Crystal record: NaZnCoF6 (P42nm)

The starting structure is that of LiNiRhF6 (P42nm), with Rh replaced by Co, Ni replaced by Zn, and Li replaced by Na.

VASP relaxed the atoms and the lattice in PBE+U, with PBE PAW potentials (F, Na_pv, Co, Zn), a 520 eV cutoff, Gaussian smearing of 0.05 eV, U = 3.32 eV on Co d and 5×5×3 k-points along the computed cell's own vectors. r2SCAN was run once at that geometry, with no U, from the same starting spins. The spins are collinear and spin–orbit coupling is left out, so no moment has an orbital part. An atom's moment is the part within a sphere round it, so the atoms' moments needn't add up to the cell's. In a test, such moments on V to Ni lay typically 0.2 to 0.4 μB from measured ordered moments. In a test, a search of spin orders like the one below ended with antiparallel spins for three in four known antiferromagnets, and with parallel ones for seven in eight ferromagnets.

Computing times, on virtual CPUs of a shared Intel Xeon server
Method | k-points | Work | Runs | Total CPU time
PBE+U (VASP) | 5×5×3 | 1 cell of 18 atoms, relaxed | 9 | 95 min
r2SCAN (VASP) | 5×5×3 | 1 cell of 18 atoms, fixed geometry | 1 | 49 min
A total includes any relaxation, mostly from another method's geometry, and further runs for band edges, spin states, other properties or references, whose cells and meshes can differ.

The PBE+U formation energy is against the pure elements, each relaxed by the same method but with no U on Co. It includes the fitted corrections of Wang et al. (2021) that the Materials Project uses: −0.462 eV for each F and −1.638 eV for each Co. In a test on known compounds, such values lay typically 0.05 eV per atom from measured enthalpies, and over 0.18 in one case of ten. It doesn't show whether the crystal is stable against other compounds.

The crystal is tetragonal (P42nm). Its 18-atom cell in POSCAR format:
NaZnCoF6
1.0
4.8439 0 0
0 4.8439 0
0 0 9.6271
F Na Co Zn
12 2 2 2
Direct
0.1796 0.8204 0.4913
0.8204 0.1796 0.4913
0.3204 0.3204 0.9913
0.6796 0.6796 0.9913
0.2051 0.7949 0.1878
0.7949 0.2051 0.1878
0.2949 0.2949 0.6878
0.7051 0.7051 0.6878
0.7749 0.2251 0.8208
0.2251 0.7749 0.8208
0.7251 0.7251 0.3208
0.2749 0.2749 0.3208
0.5 0.5 0.5008
0 0 0.0008
0.5 0.5 0.8337
0 0 0.3337
0.5 0.5 0.166
0 0 0.666

Spin moments in μB, in the same order of atoms:
PBE+U: 0.10 0.10 0.10 0.10 0.08 0.08 0.08 0.08 0.14 0.14 0.14 0.14 0.00 0.00 3.26 3.26 0.02 0.02
r2SCAN: 0.11 0.11 0.11 0.11 0.09 0.09 0.09 0.09 0.15 0.15 0.15 0.15 0.00 0.00 3.24 3.24 0.02 0.02

Net spin moment of the 18-atom cell: PBE+U gives 8.00 μB, r2SCAN gives 8.00 μB
Formation energy: PBE+U gives −2.536 eV/atom
Volume: PBE+U gives 12.55 Å³ per atom

In PBE+U the state given has parallel spins, and a gap at the computed k-points. Its spins started with sizes of 4 μB on Co. The crystal was first relaxed from a start with parallel spins, and one other pattern of signs was then tried at that geometry. The first state is the one given. The other had antiparallel spins that cancel, and lay within 1 meV per atom of Co of it, above or below. So small a difference leaves the true order open. The same was done from low starting moments on Co, which ended 57 meV per atom higher, with no moment on Co. The relaxation kept the symmetry of the atoms and their starting spins. Any distortions of under 0.02 Å were then averaged out.